Relaxed structures: Ta2O5

The amount of Cl in Ta2O5 was varied, by putting it in place of one O atom (site 3 of 3) in cells of 56, 28 and 14 atoms. In each cell the atoms and the lattice relaxed.

Cl substituting for O (site 3 of 3) in Ta2O5 (Pmmn), 2.5% Cl, relaxed in PBEsol:
56
Lattice="-0.0001 0 7.6909 7.7036 0 3.8453 0 13.1746 0" pbc="T T T"
O 0.02 1.945 1.92
O 3.81 1.935 1.913
O 1.837 4.655 1.94
O 1.837 8.519 1.94
O 0.02 11.23 1.92
O 3.81 11.239 1.913
O 4.076 0 3.835
Ta 3.954 1.894 3.834
O 1.914 2.368 3.834
O 5.828 2.408 3.834
O 3.889 3.997 3.834
Ta 1.917 4.333 3.835
Ta 5.803 4.679 3.834
Cl 2.887 6.587 3.838
O 5.938 6.587 3.834
Ta 5.803 8.496 3.834
Ta 1.917 8.842 3.835
O 3.889 9.177 3.834
O 1.914 10.806 3.834
O 5.828 10.766 3.834
Ta 3.954 11.281 3.834
O 0.021 1.946 5.75
O 1.837 4.653 5.73
O 1.837 8.522 5.73
O 0.021 11.229 5.75
O 3.81 1.936 5.756
O 5.729 4.618 5.756
O 5.729 8.556 5.756
O 3.81 11.239 5.756
O 0.08 0 7.68
O 3.77 0 7.68
O 7.484 0 7.68
Ta 0.03 1.903 7.681
Ta 3.799 1.905 7.68
Ta 7.585 1.895 7.68
O 5.716 2.436 7.68
O 1.916 2.486 7.681
O 7.65 4.096 7.68
O 3.811 4.159 7.68
Ta 1.907 4.684 7.681
Ta 5.736 4.677 7.68
O 1.942 6.587 7.679
O 5.772 6.587 7.68
Ta 1.907 8.491 7.681
Ta 5.736 8.497 7.68
O 3.811 9.015 7.68
O 7.65 9.078 7.68
O 1.916 10.688 7.681
O 5.716 10.738 7.68
Ta 0.03 11.271 7.681
Ta 3.799 11.27 7.68
Ta 7.585 11.28 7.68
O 5.729 4.618 9.604
O 5.729 8.557 9.604
O 7.689 4.138 11.526
O 7.689 9.037 11.526

Cl substituting for O (site 3 of 3) in Ta2O5 (Pmmn), 5% Cl, spin-polarized, relaxed in PBEsol:
28
Lattice="-3.8592 0 -3.8393 3.8593 0 -3.8393 0 -13.3569 0" pbc="T T T"
O -0.009 -9.298 -7.664
O -0.009 -4.048 -7.664
O -0.044 -11.407 -5.742
O 1.793 -8.651 -5.723
O 1.793 -4.695 -5.723
O -0.044 -1.939 -5.742
O -3.782 -13.352 -3.824
O -0.129 -13.352 -3.825
Ta -0.101 -11.455 -3.825
Ta -3.832 -11.447 -3.825
O -1.961 -10.904 -3.824
O 1.886 -10.931 -3.825
O -0.099 -9.201 -3.825
Ta 1.893 -8.941 -3.825
Ta -1.967 -8.592 -3.825
O -1.826 -6.673 -3.825
Cl 2.823 -6.673 -3.823
Ta -1.967 -4.754 -3.825
Ta 1.893 -4.406 -3.825
O -0.099 -4.145 -3.825
O -1.961 -2.442 -3.824
O 1.886 -2.415 -3.825
Ta -3.832 -1.899 -3.825
Ta -0.101 -1.891 -3.825
O -0.042 -11.407 -1.908
O 1.793 -8.652 -1.926
O 1.793 -4.694 -1.926
O -0.042 -1.939 -1.908

Cl substituting for O (site 3 of 3) in Ta2O5 (Pmmn), 10% Cl, spin-polarized, relaxed in PBEsol:
14
Lattice="-3.8436 0 0 0 0 -3.8455 0 -14.0861 0" pbc="T T T"
Ta 0 -12.181 -3.845
Ta 0 -1.905 -3.845
O 0 -12.157 -1.922
O -1.922 -9.324 -1.923
O -1.922 -4.762 -1.923
O 0 -1.929 -1.922
O -1.922 -11.596 0
O 0 -10.027 0
Ta -1.922 -9.509 0
Cl -1.922 -7.043 0
Ta -1.922 -4.577 0
O 0 -4.06 0
O -1.922 -2.49 0
O 0 0 0
